Computed properties of TiRu4SiGe2 (Pmmm)

TiRu4SiGe2 was built from TiRu4Si3 (Pmmm) by replacing 66.7% of the Si by Ge in an ordered pattern.

How was it computed?
VASP relaxed the cell in r2SCAN, with PBE PAW potentials (Si, Ti_sv, Ge_d, Ru_pv), a 500 eV cutoff, Gaussian smearing of 0.1 eV. A copy was also relaxed with the machine-learned potential MACE-MPA-0.

Computing times, on virtual CPUs of a shared Intel Xeon server
Method | k-points | One run
r2SCAN (VASP) | 13×9×5 | 5.1 min on 2 CPUs
HSE06 (VASP) | 7×5×3 | 27 min on 16 CPUs
MACE-MPA-0 | n/a | under 1 s on 1 CPU
One run is the wall time to compute the 8-atom cell from scratch, at fixed geometry with those k-points, plus any analysis of its bands, orbitals and charges, which differs between methods.

Where are the atoms?
data_TiRu4SiGe2
_symmetry_space_group_name_H-M 'Pmmm'
_symmetry_Int_Tables_number 47
_cell_length_a 3.024
_cell_length_b 4.226
_cell_length_c 8.424
_cell_angle_alpha 90
_cell_angle_beta 90
_cell_angle_gamma 90
loop_
_atom_site_label
_atom_site_fract_x
_atom_site_fract_y
_atom_site_fract_z
Si1 0 0 0.5
Ge1 0 0.5 0.2482
Ti1 0 0 0
Ru1 0.5 0.5 0
Ru2 0.5 0.5 0.5
Ru3 0.5 0 0.2581

What is known of its stability?
At 0 K, MACE-MPA-0 finds no imaginary vibration in a supercell of 64 atoms. Its r2SCAN energy of mixing from TiRu4Si3 and TiRu4Ge3 in the Pmmm structure is +15 meV/atom.

What does the calculation predict?
Property | r2SCAN | MACE-MPA-0
Formation energy (eV/atom) | −0.530 | −0.515
Volume per atom (Å³) | 13.46 | 13.58
Bulk modulus (GPa) | 247 | 264
Shear modulus (GPa) | 96 | 110
Debye temperature from elasticity (K) | 442 | 474

It has no band gap in r2SCAN.